Crystal record: TmCo2C (P6222)

The starting structure is that of TmPt2B (P6222), with Pt replaced by Co, and B replaced by C.

Method
VASP relaxed the atoms and the lattice in PBE, with PBE PAW potentials (C, Co, Tm_3), a 520 eV cutoff, Gaussian smearing of 0.1 eV and 6×6×4 k-points along the computed cell's own vectors. The spins are collinear and spin–orbit coupling is left out, so no moment has an orbital part. An atom's moment is the part within a sphere round it, so the atoms' moments needn't add up to the cell's.

Computing times, on virtual CPUs of a shared Intel Xeon server
Method | k-points | Work | Runs | Total CPU time
PBE (VASP) | 6×6×4 | 1 cell of 12 atoms, relaxed | 5 | 2.6 h
A total includes any relaxation, mostly from another method's geometry, and further runs for band edges, spin states, other properties or references, whose cells and meshes can differ.

The 4f electrons of Tm are frozen in the core, as in Tm³⁺, so no computed moment includes theirs. By Hund's rules the free ion has 7 μB, from spin and orbit together, and a crystal's field can lower that. The PBE formation energy is against the pure elements, each relaxed by the same method, and has no fitted corrections. In a test on known compounds, such values lay typically 0.05 eV per atom from measured enthalpies, and over 0.18 in one case of ten. It doesn't show whether the crystal is stable against other compounds.

Structure
The crystal is hexagonal (P6222). Its 12-atom cell in JSON:
{"lattice_angstrom": [[4.8818, 0.0, 0.0], [-2.4409, 4.2278, 0.0], [0.0, 0.0, 7.1781]], "species": ["C", "C", "C", "Co", "Co", "Co", "Co", "Co", "Co", "Tm", "Tm", "Tm"], "fractional": [[0.5, 0.5, 0.3333], [0.5, 0.0, 0.0], [0.0, 0.5, 0.6667], [0.15, 0.85, 0.8333], [0.15, 0.2999, 0.5], [0.7001, 0.85, 0.1667], [0.85, 0.15, 0.8333], [0.85, 0.7001, 0.5], [0.2999, 0.15, 0.1667], [0.5, 0.5, 0.8333], [0.5, 0.0, 0.5], [0.0, 0.5, 0.1667]]}

Spin moments in μB, without the 4f electrons of Tm, in the same order of atoms:
PBE: 0.00 0.00 0.00 0.00 0.00 0.00 0.00 0.00 0.00 0.00 0.00 0.00

Results
Property | Method and value
Net spin moment of the 12-atom cell, without the 4f electrons of Tm | PBE gives 0.00 μB
Formation energy | PBE gives −0.277 eV/atom
Volume | PBE gives 12.35 Å³ per atom

In PBE the state given has no atom with a moment of 0.1 μB or more, and no gap or one of under 0.1 eV. Its spins started with sizes of 2.5 μB on Co. The crystal was first relaxed from a start with parallel spins, and two other patterns of signs were then tried at that geometry. Both ended with much the same moments as the first. An order that wasn't tried may lie lower. The relaxation kept the symmetry of the atoms and their starting spins. Any distortions of under 0.02 Å were then averaged out.